Crystal record: KRhO2 (R3m)

KRhO2 was modelled from NaRhO2 (R3m) by replacing Na by K.

How was it computed?
r2SCAN: meta-GGA DFT (VASP), gave the structure
HSE06: hybrid DFT (VASP), at the r2SCAN geometry

Computing times, on virtual CPUs of a shared Intel Xeon server
Method | k-points | One run
r2SCAN (VASP) | 12×12×12 | not given
revTPSS (VASP) | 12×12×12 | not given
TASK (GPAW) | 12×12×12 | 8 min on 4 CPUs
HSE06 (VASP) | 7×7×7 | not given
DD-r2SCANH (VASP) | 7×7×7 | not given
HSE06+BSE (VASP) | 10×10×10 | not given
One run is the wall time to compute the 4-atom cell from scratch, at fixed geometry with those k-points, plus any analysis of its bands, orbitals and charges, which differs between methods. One run of DD-r2SCANH (VASP) leaves out the run for its permittivity. The time of a method with +BSE in its name includes its semilocal bands and screening, but not the run whose gap it borrows.

A mobility here is the drift mobility that phonons alone allow, with no impurities, defects or alloy disorder; a Hall mobility can be 0.6 to 2 times that. It is from the Boltzmann equation at the r2SCAN geometry, with bands fitted to a separate HSE06 run and spin–orbit coupling added. The phonons and couplings are PBEsol's, as the program for them takes no meta-GGA. The phonons are adjusted to match the speeds of sound and zone-centre vibrations of r2SCAN (VASP), and PBEsol's permittivity is lowered by a rule tuned to measured ones. In tests with r2SCAN the mobility was 0.7 to 1.2 times the highest measured one for the purest crystals (Si, Ge, GaAs and InP). Across 33 crystals this ratio was typically 1.3, as it was with PBEsol, and between 0.8 and 5 in four cases out of five. A change of under about 10% can be numerical.

Where are the atoms?
The crystal is trigonal, R3m (No. 160, hexagonal axes), with a = 3.176 Å, c = 17.549 Å. Its sites are O 3a (0, 0, 0.5625), 3a (0, 0, 0.7826); K 3a (0, 0, 0.0014); Rh 3a (0, 0, 0.1731).

What does the calculation predict?
Band gap (eV): r2SCAN gives 1.83, HSE06 gives 3.33
Formation energy (eV/atom): r2SCAN gives −1.275
Volume per atom (Å³): r2SCAN gives 12.78
Electron mobility at 300 K (mean over directions), in cm²/(V s): r2SCAN gives 19.9

In r2SCAN the gap is indirect; the valence edge is mainly Rh d and O p; the conduction edge is mainly Rh d. Excitons were added by the Bethe-Salpeter equation (HSE06+BSE, in VASP), on r2SCAN bands moved rigidly to the gap of HSE06. In tests, such excitons' binding energies lay 10 to 90% above those of published calculations. The ions are held still. In a polar crystal their screening weakens the real binding, at times severalfold if it is well under 1 eV. HSE06's gap is often 1 to 3 eV too narrow in a wide-gap crystal, and about 1 eV in a thin film, which puts the excitons too low by as much, and an index up to 15% too high. In HSE06+BSE, the lowest direct exciton's binding energy is 1.42 eV and the lowest bright exciton's energy is 3.08 eV. The binding energy counts from the smallest direct gap, and that exciton is dark or weak.

What is known of its stability?
At 0 K, r2SCAN finds no imaginary vibration at the zone centre.